Relaxed structures: Tl3SbTe3

Shear strain was applied to Tl3SbTe3 between [0001] and [11-20]. The strain is the decrease of the right angle between them, in hundredths of a radian. Indices refer to the conventional cell of the ordered crystal (R3m). Only the atoms relaxed in the strained cells.

Tl3SbTe3 (R3m), relaxed in PBEsol (GPAW) (doubtful):
{"group": "R3m", "cell": {"a": 10.2, "c": 7.693}, "sites": [["Sb", "3a", 0, 0, 0.9736], ["Te", "9b", 0.196, 0.3921, 0.8248], ["Tl", "9b", 0.2069, 0.4137, 0.2508]]}

Tl3SbTe3 (R3m), +2.25% shear strain between [0001] and [11-20], relaxed in PBEsol (GPAW) (doubtful):
7
Lattice="2.5141 -5.0638 -2.9401 2.6301 5.1209 -2.9401 2.5721 0.0286 5.8801" pbc="T T T"
Te 1.194 -2.088 -1.207
Te 1.254 2.112 -1.218
Tl 4.467 -1.886 -1.116
Tl 4.531 1.965 -1.108
Sb 7.521 0.122 0.002
Tl 4.501 0.048 2.221
Te 1.227 0.002 2.426

Tl3SbTe3 (R3m), +4.5% shear strain between [0001] and [11-20], relaxed in PBEsol (GPAW) (doubtful):
7
Lattice="2.4561 -5.0352 -2.9401 2.6881 5.1495 -2.9401 2.5721 0.0572 5.8801" pbc="T T T"
Te 1.167 -2.073 -1.2
Te 1.278 2.124 -1.226
Tl 4.432 -1.847 -1.122
Tl 4.552 2.001 -1.104
Sb 7.525 0.244 0.008
Tl 4.504 0.097 2.216
Te 1.238 0.003 2.427

Tl3SbTe3 (R3m), +6.75% shear strain between [0001] and [11-20], relaxed in PBEsol (GPAW) (doubtful):
7
Lattice="2.3981 -5.0066 -2.9401 2.7461 5.1781 -2.9401 2.5721 0.0858 5.8801" pbc="T T T"
Te 1.134 -2.061 -1.192
Te 1.302 2.135 -1.233
Tl 4.391 -1.806 -1.126
Tl 4.57 2.036 -1.102
Sb 7.531 0.365 0.018
Tl 4.511 0.15 2.206
Te 1.257 0.005 2.429
